Relaxed structures: CoNi2Cu4

A uniaxial stress strained CoNi2Cu4 along [010]. Positive strain is tensile. Indices refer to the conventional cell of the ordered crystal (Imm2). The atoms and the rest of the lattice relaxed, so that the only stress is the imposed one.

CoNi2Cu4 (Imm2), +0.75% uniaxial strain along [010], spin-polarized, relaxed in PBE (VASP):
{"group": "Imm2", "cell": {"a": 2.497, "b": 3.663, "c": 17.605}, "sites": [["Co", "2a", 0, 0, 0.426], ["Cu", "2a", 0, 0, 0.1451], ["Cu", "2a", 0, 0, 0.5721], ["Cu", "2a", 0, 0, 0.8562], ["Cu", "2a", 0, 0, 0.9985], ["Ni", "2a", 0, 0, 0.286], ["Ni", "2a", 0, 0, 0.7162]]}

CoNi2Cu4 (Imm2), +1.5% uniaxial strain along [010], spin-polarized, relaxed in PBE (VASP):
{"group": "Imm2", "cell": {"a": 2.491, "b": 3.691, "c": 17.555}, "sites": [["Co", "2a", 0, 0, 0.426], ["Cu", "2a", 0, 0, 0.145], ["Cu", "2a", 0, 0, 0.5721], ["Cu", "2a", 0, 0, 0.8562], ["Cu", "2a", 0, 0, 0.9985], ["Ni", "2a", 0, 0, 0.2861], ["Ni", "2a", 0, 0, 0.7162]]}

CoNi2Cu4 (Imm2), +2.25% uniaxial strain along [010], spin-polarized, relaxed in PBE (VASP):
{"group": "Imm2", "cell": {"a": 2.485, "b": 3.718, "c": 17.508}, "sites": [["Co", "2a", 0, 0, 0.426], ["Cu", "2a", 0, 0, 0.145], ["Cu", "2a", 0, 0, 0.572], ["Cu", "2a", 0, 0, 0.8562], ["Cu", "2a", 0, 0, 0.9985], ["Ni", "2a", 0, 0, 0.2861], ["Ni", "2a", 0, 0, 0.7161]]}

CoNi2Cu4 (Imm2), +2.25% uniaxial strain along [010], other dimensions held, spin-polarized, relaxed in PBE (VASP):
{"group": "Imm2", "cell": {"a": 2.504, "b": 3.718, "c": 17.658}, "sites": [["Co", "2a", 0, 0, 0.4258], ["Cu", "2a", 0, 0, 0.1452], ["Cu", "2a", 0, 0, 0.5721], ["Cu", "2a", 0, 0, 0.8562], ["Cu", "2a", 0, 0, 0.9984], ["Ni", "2a", 0, 0, 0.2861], ["Ni", "2a", 0, 0, 0.7163]]}
